Orthorhombic AuAg5InSn from first principles

This crystal was built from PdAg5Sn2 (Pmm2; itself made from Ag3Sn by substitution) by replacing 50% of the Sn by In in an ordered pattern, then replacing Pd by Au.

PBE: plane-wave DFT (VASP), gave the structure
PET-OMat-S: machine-learned potential, relaxed for itself

Computing times, on virtual CPUs of a shared server
Method | k-points | One run
PBE (VASP) | 8×6×7 | 3.2 min on 2 CPUs
LAK (VASP) | 8×6×7 | 6.3 min on 8 CPUs
PET-OMat-S | n/a | under 1 s on 1 CPU
One run is the wall time to compute the 8-atom cell from scratch, at fixed geometry with those k-points, plus any analysis of its bands, orbitals and charges, which differs between methods.

The density of states is a broadened average over interpolated bands, and can be 20% or more from the value at the Fermi level itself.

The crystal is orthorhombic (Pmm2). Its primitive cell in JSON:
{"lattice_angstrom": [[0.0, 0.0, -4.8069], [-6.0622, 0.0, 0.0], [0.0, 5.2662, 0.0]], "species": ["Au", "Ag", "Ag", "Ag", "Ag", "Ag", "In", "Sn"], "fractional": [[0.5, 0.0, 0.6665], [0.0, 0.5, 0.3269], [0.0, 0.7502, 0.8419], [0.5, 0.7514, 0.1605], [0.0, 0.2498, 0.8419], [0.5, 0.2486, 0.1605], [0.0, 0.0, 0.341], [0.5, 0.5, 0.6608]]}

At 0 K, PET-OMat-S finds no imaginary vibration in a supercell of 64 atoms.

Method | Formation energy (eV/atom) | Volume per atom (Å³) | Bulk modulus (GPa) | Density of states at E_F (states/eV per atom)
PBE | −0.062 | 19.18 | n/a | 0.26
PET-OMat-S | −0.064 | 19.21 | 73 | n/a

It has no band gap in PBE.